Relaxed structures: FeC2N2S2

Biaxial strain was applied to FeC2N2S2 in the (001) plane. Positive strain is tensile. The atoms and the rest of the lattice relaxed, so that the only stress is the imposed one.

FeC2N2S2 (P-1), -1.6% biaxial strain in the (001) plane, spin-polarized, relaxed in rVV10:
{"group": "P-1", "cell": {"a": 3.606, "b": 5.346, "c": 5.935, "alpha": 78.66, "beta": 87.62, "gamma": 72.94}, "sites": [["C", "2i", 0.2362, 0.5107, 0.7822], ["Fe", "1a", 0, 0, 0], ["N", "2i", 0.1486, 0.7147, 0.8454], ["S", "2i", 0.3543, 0.2045, 0.7257]]}

FeC2N2S2 (P-1), -0.8% biaxial strain in the (001) plane, spin-polarized, relaxed in rVV10:
{"group": "P-1", "cell": {"a": 3.635, "b": 5.39, "c": 5.901, "alpha": 78.55, "beta": 87.61, "gamma": 72.94}, "sites": [["C", "2i", 0.2351, 0.5122, 0.7834], ["Fe", "1a", 0, 0, 0], ["N", "2i", 0.1491, 0.716, 0.8445], ["S", "2i", 0.3518, 0.2083, 0.7267]]}

FeC2N2S2 (P-1), +0.8% biaxial strain in the (001) plane, spin-polarized, relaxed in rVV10:
{"group": "P-1", "cell": {"a": 5.638, "b": 6.756, "c": 7.03, "alpha": 115.24, "beta": 93.62, "gamma": 109.83}, "sites": [["C", "2i", 0.4868, 0.0194, 0.2341], ["C", "2i", 0.487, 0.5198, 0.7342], ["Fe", "1a", 0, 0, 0], ["Fe", "1g", 0, 0.5, 0.5], ["N", "2i", 0.2831, 0.9877, 0.1451], ["N", "2i", 0.2832, 0.4879, 0.6452], ["S", "2i", 0.2124, 0.4158, 0.1445], ["S", "2i", 0.2127, 0.9163, 0.6446]]}

FeC2N2S2 (P-1), +1.6% biaxial strain in the (001) plane, spin-polarized, relaxed in rVV10:
{"group": "P-1", "cell": {"a": 3.723, "b": 5.518, "c": 5.84, "alpha": 77.1, "beta": 87.34, "gamma": 72.94}, "sites": [["C", "2i", 0.2293, 0.5215, 0.787], ["Fe", "1a", 0, 0, 0], ["N", "2i", 0.148, 0.7231, 0.842], ["S", "2i", 0.3434, 0.2246, 0.7304]]}

FeC2N2S2 (P-1), +1.6% biaxial strain in the (001) plane, other dimensions held, spin-polarized, relaxed in rVV10:
{"group": "P-1", "cell": {"a": 3.723, "b": 5.521, "c": 5.863, "alpha": 78.54, "beta": 87.51, "gamma": 72.95}, "sites": [["C", "2i", 0.2304, 0.516, 0.7884], ["Fe", "1a", 0, 0, 0], ["N", "2i", 0.1494, 0.7189, 0.8432], ["S", "2i", 0.3438, 0.2178, 0.7318]]}
